Crystal record: Ta8CN7 (Pm)

The starting structure is that of TaN (P6_3mc), with 1/8 of the N replaced by C in one ordered arrangement.

How was it computed?
The geometry is from r2SCAN (VASP, 520 eV cutoff) under symmetry constraints. Values from PBEsol (VASP) and the machine-learned potential PET-MAD-S 1.6 follow a separate relaxation.

Computing times, on virtual CPUs of a shared server
Method | k-points | One run
r2SCAN (VASP) | 5×5×5 | not given
r2SCAN (GPAW) | 5×5×5 | 11 min on 8 CPUs
PBEsol (VASP) | 5×5×5 | not given
PET-MAD-S 1.6 | n/a | under 1 s on 1 CPU
One run is the wall time to compute the 16-atom cell from scratch, at fixed geometry with those k-points, plus any analysis of its bands, orbitals and charges, which differs between methods.

The density of states is a broadened average over interpolated bands, and can be 20% or more from the value at the Fermi level itself. The formation energy's elemental references include diamond-cubic C.

What does the calculation predict?
Property | Method and value
Formation energy (eV/atom) | r2SCAN gives −0.876, PBEsol gives −0.811, PET-MAD-S 1.6 gives −0.870
Volume per atom (Å³) | r2SCAN gives 13.02, PBEsol gives 12.80, PET-MAD-S 1.6 gives 13.11
Bulk modulus (GPa) | PET-MAD-S 1.6 gives 229
Density of states within 0.4 eV of E_F (states/eV per atom) | r2SCAN gives 0.23, PBEsol gives 0.29

It has no band gap in r2SCAN, and the states at the Fermi level are mainly Ta d.

What is known of its stability?
At 0 K, PET-MAD-S 1.6 finds no imaginary vibration at the zone centre.

Where are the atoms?
The crystal is monoclinic (Pm). Its primitive cell in extended XYZ format, in Å:
16
Lattice="5.6179 0 0.0004 0 6.4648 0 -0.0468 0 5.7361" pbc="T T T"
C 3.34 0 0.957
N 3.683 4.857 4.185
N 0.525 0 4.876
N 3.683 1.608 4.185
N 0.506 3.232 4.834
N 0.865 1.685 1.531
N 3.292 3.232 0.884
N 0.865 4.78 1.531
Ta 0.092 4.873 3.517
Ta 2.554 0 4.727
Ta 0.092 1.592 3.517
Ta 2.513 3.232 4.651
Ta 5.398 0 1.096
Ta 2.887 1.64 2.196
Ta 5.32 3.232 1.009
Ta 2.887 4.825 2.196